Relaxed structures: In6PAs5

One point defect at a time was put into In6PAs5: In vacancy (site 1 of 6); H interstitial. The perfect cell has 36 atoms. Its lattice was held, and the atoms relaxed.

In6PAs5 (P3m1), relaxed in PBEsol (Quantum ESPRESSO):
{"group": "P3m1", "cell": {"a": 4.281, "c": 20.967}, "sites": [["As", "1a", 0, 0, 0.4998], ["As", "1b", "1/3", "2/3", 0.1634], ["As", "1b", "1/3", "2/3", 0.6681], ["As", "1c", "2/3", "1/3", 0.3315], ["As", "1c", "2/3", "1/3", 0.8362], ["In", "1a", 0, 0, 0.3742], ["In", "1a", 0, 0, 0.8791], ["In", "1b", "1/3", "2/3", 0.0377], ["In", "1b", "1/3", "2/3", 0.5426], ["In", "1c", "2/3", "1/3", 0.206], ["In", "1c", "2/3", "1/3", 0.7109], ["P", "1a", 0, 0, 0.0006]]}

A neutral In vacancy (site 1 of 6) in In6PAs5 (P3m1), 36-atom cell, spin-polarized, relaxed in PBEsol (Quantum ESPRESSO):
{"group": "P31m", "cell": {"a": 7.415, "c": 20.967}, "sites": [["As", "1a", 0, 0, 0.3305], ["As", "1a", 0, 0, 0.8631], ["As", "2b", "1/3", "2/3", 0.3304], ["As", "2b", "1/3", "2/3", 0.8357], ["As", "3c", 0, 0.334, 0.5016], ["As", "3c", 0, 0.6662, 0.1594], ["As", "3c", 0, 0.6692, 0.6731], ["In", "1a", 0, 0, 0.4576], ["In", "2b", "1/3", "2/3", 0.4572], ["In", "2b", "1/3", "2/3", 0.9631], ["In", "3c", 0, 0.331, 0.1125], ["In", "3c", 0, 0.3342, 0.629], ["In", "3c", 0, 0.6664, 0.2856], ["In", "3c", 0, 0.6862, 0.8014], ["P", "3c", 0, 0.3227, 0.992]]}

A neutral In vacancy (site 1 of 6) in In6PAs5 (P3m1), 36-atom cell, spin-polarized, relaxed in LDA (CP2K):
{"group": "P31m", "cell": {"a": 7.368, "c": 20.829}, "sites": [["As", "1a", 0, 0, 0.3304], ["As", "1a", 0, 0, 0.8641], ["As", "2b", "1/3", "2/3", 0.3303], ["As", "2b", "1/3", "2/3", 0.8358], ["As", "3c", 0, 0.3341, 0.5016], ["As", "3c", 0, 0.6659, 0.1592], ["As", "3c", 0, 0.6693, 0.6733], ["In", "1a", 0, 0, 0.4576], ["In", "2b", "1/3", "2/3", 0.4571], ["In", "2b", "1/3", "2/3", 0.9633], ["In", "3c", 0, 0.3307, 0.1124], ["In", "3c", 0, 0.3343, 0.6291], ["In", "3c", 0, 0.6663, 0.2855], ["In", "3c", 0, 0.6866, 0.8017], ["P", "3c", 0, 0.3199, 0.9915]]}

A neutral H interstitial in In6PAs5 (P3m1), 36-atom cell, relaxed in PBEsol (Quantum ESPRESSO):
37
Lattice="6.4214 3.7074 0 0 -7.4148 0 0 0 -20.9672" pbc="T T T"
P 2.14 -3.735 -20.947
P 0 -0.032 -20.946
P 4.281 -0.027 -20.947
In 0 -4.979 -20.212
In 2.144 -1.264 -20.201
In 4.277 2.444 -20.201
As 0 -5.014 -17.579
As 2.147 -1.281 -17.564
As 4.275 2.426 -17.564
In 0 -2.539 -16.748
In 4.28 -2.52 -16.686
In 2.142 1.187 -16.686
As 0 -2.567 -14.122
As 4.278 -2.533 -14.041
As 2.143 1.174 -14.041
In 0 -0.11 -13.264
In 2.127 -3.762 -13.183
In 4.295 -0.054 -13.183
As 0 -0.478 -10.644
As 2.175 -3.69 -10.536
As 4.246 0.018 -10.536
H 0 -6.341 -10.227
In 2.229 -1.287 -9.532
In 4.192 2.42 -9.532
In 0 -4.529 -9.429
As 0 -4.932 -6.868
As 2.124 -1.226 -6.923
As 4.297 2.481 -6.923
In 0 -2.46 -5.989
In 4.255 -2.461 -6.03
In 2.166 1.246 -6.03
As 0 -2.478 -3.381
As 4.283 -2.483 -3.412
As 2.138 1.225 -3.412
In 2.146 -3.721 -2.52
In 0 -0.007 -2.516
In 4.276 -0.014 -2.52

A neutral H interstitial in In6PAs5 (P3m1), 36-atom cell, relaxed in LDA (CP2K):
37
Lattice="6.3807 3.6839 0 0 -7.3678 0 0 0 -20.8292" pbc="T T T"
P 2.127 -3.711 -20.81
P 0 -0.032 -20.81
P 4.254 -0.027 -20.81
In 0 -4.948 -20.075
In 2.131 -1.256 -20.064
In 4.25 2.428 -20.064
As 0 -4.984 -17.46
As 2.133 -1.274 -17.445
As 4.248 2.41 -17.445
In 0 -2.525 -16.635
In 4.253 -2.506 -16.573
In 2.128 1.178 -16.573
As 0 -2.552 -14.026
As 4.251 -2.519 -13.947
As 2.13 1.165 -13.947
In 0 -0.11 -13.174
In 2.113 -3.74 -13.094
In 4.267 -0.056 -13.094
As 0 -0.474 -10.573
As 2.16 -3.664 -10.466
As 4.22 0.02 -10.466
H 0 -6.3 -10.163
In 4.166 -4.96 -9.471
In 2.215 -1.277 -9.471
In 0 -4.513 -9.372
As 4.27 -4.9 -6.879
As 2.111 -1.216 -6.879
As 0 -4.899 -6.824
In 0 -2.442 -5.954
In 4.228 -2.443 -5.993
In 2.152 1.241 -5.993
As 0 -2.461 -3.362
As 4.256 -2.466 -3.392
As 2.125 1.218 -3.392
In 2.132 -3.696 -2.507
In 0 -0.006 -2.504
In 4.249 -0.012 -2.507
